Orthorhombic BaMn4O9 from first principles

The starting structure is that of BaTi4O9 (Pmmn), with Ti replaced by Mn.

VASP relaxed the atoms and the lattice in PBE+U, with PBE PAW potentials (O, Mn_pv, Ba_sv_GW), a 520 eV cutoff, Gaussian smearing of 0.05 eV, U = 3.9 eV on Mn d and 6×2×4 k-points along the computed cell's own vectors. r2SCAN was run once at that geometry, with no U, from the same starting spins. The spins are collinear and spin–orbit coupling is left out, so no moment has an orbital part. An atom's moment is the part within a sphere round it, so the atoms' moments needn't add up to the cell's. In a test, such moments on V to Ni lay typically 0.2 to 0.4 μB from measured ordered moments. In a test, a search of spin orders like the one below ended with antiparallel spins for three in four known antiferromagnets, and with parallel ones for seven in eight ferromagnets.

Computing times, on virtual CPUs of a shared server
Method | k-points | Work | Runs | Total CPU time
PBE+U (VASP) | 6×2×4 | 1 cell of 28 atoms, relaxed | 5 | 8.5 h
r2SCAN (VASP) | 6×2×4 | 1 cell of 28 atoms, fixed geometry | 1 | 3 h
A total includes any relaxation, mostly from another method's geometry, and further runs for band edges, spin states, other properties or references, whose cells and meshes can differ.

In a metal, r2SCAN tends to overstate moments. The PBE+U formation energy is against the pure elements, each relaxed by the same method but with no U on Mn. It includes the fitted corrections of Wang et al. (2021) that the Materials Project uses: −0.687 eV for each O and −1.668 eV for each Mn. In a test on known compounds, such values lay typically 0.05 eV per atom from measured enthalpies, and over 0.18 in one case of ten. It doesn't show whether the crystal is stable against other compounds.

Property | Method and value
Net spin moment of the 28-atom cell | PBE+U gives 24.00 μB, r2SCAN gives 24.00 μB
Formation energy | PBE+U gives −1.992 eV/atom
Volume | PBE+U gives 11.94 Å³ per atom

In PBE+U the state given has parallel spins, and no gap or one of under 0.1 eV. Its spins started with sizes of 5 μB on Mn. The crystal was first relaxed from a start with parallel spins, and two other patterns of signs were then tried at that geometry. The first state is the one given. The nearest other had antiparallel spins that cancel, and lay 2 meV per atom of Mn above it. So small a difference leaves the true order open. The relaxation kept the symmetry of the atoms and their starting spins. Any distortions of under 0.02 Å were then averaged out.

The crystal is orthorhombic, Pmmn (No. 59, origin choice 1), with a = 3.830 Å, b = 14.140 Å, c = 6.174 Å. These and the sites are of the conventional cell, and the computed one has 28 atoms.

Element | Site | Position | Spin moment in PBE+U (μB) | Spin moment in r2SCAN (μB)
O | 2a | 0, 0, 0.3582 | −0.12 | 0.01
O | 4e | 0, 0.1452, 0.5803 | −0.07 | 0.09
O | 4e | 0, 0.0975, 0.9683 | −0.11 | 0.01
O | 4e | 0, 0.2604, 0.1472 | −0.13 | −0.05
O | 4e | 0, 0.3457, 0.7250 | −0.12 | 0.01
Mn | 4e | 0, 0.1258, 0.2649 | 3.26 | 2.95
Mn | 4e | 0, 0.2146, 0.8235 | 3.13 | 2.81
Ba | 2b | 0, 1/2, 0.2947 | 0.01 | 0.01